Relaxed structures: Ir3Co

In Ir3Co, one Co atom in 9 was replaced by Al, Ni or Ru. All runs used one cell of 36 atoms, in which the atoms and the lattice relaxed.

Al substituting for Co in Ir3Co (P-6m2), 1 in 9, spin-polarized, relaxed in r2SCAN:
{"group": "P-6m2", "cell": {"a": 8.11, "c": 8.596}, "sites": [["Al", "1a", 0, 0, 0], ["Co", "1c", "1/3", "2/3", 0], ["Co", "1e", "2/3", "1/3", 0], ["Co", "6l", 0.3401, 0.001, 0], ["Ir", "1b", 0, 0, 0.5], ["Ir", "1d", "1/3", "2/3", 0.5], ["Ir", "1f", "2/3", "1/3", 0.5], ["Ir", "6m", 0.3341, 0.0011, 0.5], ["Ir", "6n", 0.1117, 0.2233, 0.2389], ["Ir", "6n", 0.1121, 0.5561, 0.2401], ["Ir", "6n", 0.444, 0.222, 0.2382]]}

Al substituting for Co in Ir3Co (P-6m2), 1 in 9, spin-polarized, relaxed in PBEsol:
{"group": "P-6m2", "cell": {"a": 8.077, "c": 8.521}, "sites": [["Al", "1a", 0, 0, 0], ["Co", "1c", "1/3", "2/3", 0], ["Co", "1e", "2/3", "1/3", 0], ["Co", "6l", 0.3395, 0.0011, 0], ["Ir", "1b", 0, 0, 0.5], ["Ir", "1d", "1/3", "2/3", 0.5], ["Ir", "1f", "2/3", "1/3", 0.5], ["Ir", "6m", 0.3339, 0.0007, 0.5], ["Ir", "6n", 0.1114, 0.5557, 0.2392], ["Ir", "6n", 0.1122, 0.2243, 0.2386], ["Ir", "6n", 0.4442, 0.2221, 0.2379]]}

Ni substituting for Co in Ir3Co (P-6m2), 1 in 9, spin-polarized, relaxed in r2SCAN:
{"group": "P-6m2", "cell": {"a": 8.098, "c": 8.591}, "sites": [["Co", "1c", "1/3", "2/3", 0], ["Co", "1e", "2/3", "1/3", 0], ["Co", "6l", 0.0014, 0.3355, 0], ["Ir", "1b", 0, 0, 0.5], ["Ir", "1d", "1/3", "2/3", 0.5], ["Ir", "1f", "2/3", "1/3", 0.5], ["Ir", "6m", 0.0001, 0.3333, 0.5], ["Ir", "6n", 0.1108, 0.2217, 0.2387], ["Ir", "6n", 0.1111, 0.5556, 0.2388], ["Ir", "6n", 0.4446, 0.2223, 0.2385], ["Ni", "1a", 0, 0, 0]]}

Ni substituting for Co in Ir3Co (P-6m2), 1 in 9, spin-polarized, relaxed in PBEsol:
{"group": "P-6m2", "cell": {"a": 8.068, "c": 8.508}, "sites": [["Co", "1c", "1/3", "2/3", 0], ["Co", "1e", "2/3", "1/3", 0], ["Co", "6l", 0.0004, 0.3352, 0], ["Ir", "1b", 0, 0, 0.5], ["Ir", "1d", "1/3", "2/3", 0.5], ["Ir", "1f", "2/3", "1/3", 0.5], ["Ir", "6m", 0.3335, 0.0002, 0.5], ["Ir", "6n", 0.1111, 0.2222, 0.239], ["Ir", "6n", 0.1114, 0.5557, 0.2384], ["Ir", "6n", 0.4443, 0.2221, 0.2382], ["Ni", "1a", 0, 0, 0]]}

Ru substituting for Co in Ir3Co (P-6m2), 1 in 9, spin-polarized, relaxed in r2SCAN:
{"group": "P-6m2", "cell": {"a": 8.104, "c": 8.62}, "sites": [["Co", "1c", "1/3", "2/3", 0], ["Co", "1e", "2/3", "1/3", 0], ["Co", "6l", 0.3352, 0.0005, 0], ["Ir", "1b", 0, 0, 0.5], ["Ir", "1d", "1/3", "2/3", 0.5], ["Ir", "1f", "2/3", "1/3", 0.5], ["Ir", "6m", 0.3338, 0.0007, 0.5], ["Ir", "6n", 0.1112, 0.5556, 0.2389], ["Ir", "6n", 0.1122, 0.2245, 0.2412], ["Ir", "6n", 0.4448, 0.2224, 0.2384], ["Ru", "1a", 0, 0, 0]]}

Ru substituting for Co in Ir3Co (P-6m2), 1 in 9, spin-polarized, relaxed in PBEsol:
{"group": "P-6m2", "cell": {"a": 8.072, "c": 8.536}, "sites": [["Co", "1c", "1/3", "2/3", 0], ["Co", "1e", "2/3", "1/3", 0], ["Co", "6l", 0.0001, 0.3332, 0], ["Ir", "1b", 0, 0, 0.5], ["Ir", "1d", "1/3", "2/3", 0.5], ["Ir", "1f", "2/3", "1/3", 0.5], ["Ir", "6m", 0.3341, 0.0003, 0.5], ["Ir", "6n", 0.1108, 0.5554, 0.2384], ["Ir", "6n", 0.1126, 0.2251, 0.2404], ["Ir", "6n", 0.4448, 0.2224, 0.2381], ["Ru", "1a", 0, 0, 0]]}
